Crystal record: FeRuAl6 (Pmn21)

FeRuAl6 was built from FeAl3 (P42/mnm) by replacing 50% of the Fe by Ru in an ordered pattern.

How was it computed?
HSE06: hybrid DFT (VASP), gave the structure
r2SCAN: meta-GGA DFT (VASP), relaxed for itself
SevenNet-0: machine-learned potential, relaxed for itself

Computing times, on virtual CPUs of a shared AMD EPYC server
Method | k-points | One run
HSE06 (VASP) | 2×2×2 | 5.1 min on 6 CPUs
r2SCAN (VASP) | 4×4×4 | 2.9 min on 2 CPUs
mBJ (VASP) | 4×4×4 | 16 min on 2 CPUs
r2SCAN-L (VASP) | 4×4×4 | 30 min on 1 CPU
B1WC (VASP) | 2×2×2 | 4.3 min on 4 CPUs
SevenNet-0 | n/a | under 1 s on 1 CPU
One run is the wall time to compute the 16-atom cell from scratch, at fixed geometry with those k-points, plus any analysis of its bands, orbitals and charges, which differs between methods. Semilocal runs correct the energies, forces and stresses of HSE06 (VASP) for a coarse k-mesh, and a single run's time leaves them out.

The properties listed below are for a state with no moment on Fe. Optical values are for the mean permittivity over polarisations, from direct transitions, broadened by 0.1 eV or more, and lack excitons, local fields and phonons. They have a k-mesh of their own (6×6×6), which can leave them a few per cent off. For HSE06 they come from its own bands, often on a coarser mesh. The onset of absorption is not the band gap. In tests on known crystals, it was typically 23% too low in PBEsol and 8% too low in r2SCAN, but 9% too high with the hybrid HSE06. The HSE06 k-mesh is coarse, which can put its gap about 0.1 eV off.

Where are the atoms?
The crystal is orthorhombic (Pmn21). Its primitive cell in POSCAR format:
FeRuAl6
1.0
6.3351 0 0
0 6.3339 0
0 0 6.4118
Al Fe Ru
12 2 2
Direct
0.0166 0.5015 0
0.9926 0.4945 0.5
0.5166 0.9985 0.5
0.4926 0.0055 0
0.3434 0.3333 0.2651
0.6536 0.6422 0.7381
0.1536 0.8578 0.7619
0.8434 0.1667 0.2349
0.6536 0.6422 0.2619
0.3434 0.3333 0.7349
0.8434 0.1667 0.7651
0.1536 0.8578 0.2381
0.1552 0.1594 0
0.6552 0.3406 0.5
0.8416 0.8465 0
0.3416 0.6535 0.5

What does the calculation predict?
Property | Method and value
Band gap (eV) | HSE06 gives 0.49, r2SCAN gives 0.11
Formation energy (eV/atom) | HSE06 gives −0.365, r2SCAN gives −0.368, SevenNet-0 gives −0.435
Volume per atom (Å³) | HSE06 gives 16.08, r2SCAN gives 16.21, SevenNet-0 gives 16.35
Onset of strong absorption (10 per μm), in eV | HSE06 gives 1.50, r2SCAN gives 1.09

What is known of its stability?
At 0 K, SevenNet-0 finds a vibration that is very soft or unstable. Its HSE06 energy of mixing from FeAl3 and RuAl3 in the P42/mnm structure is +4 meV/atom.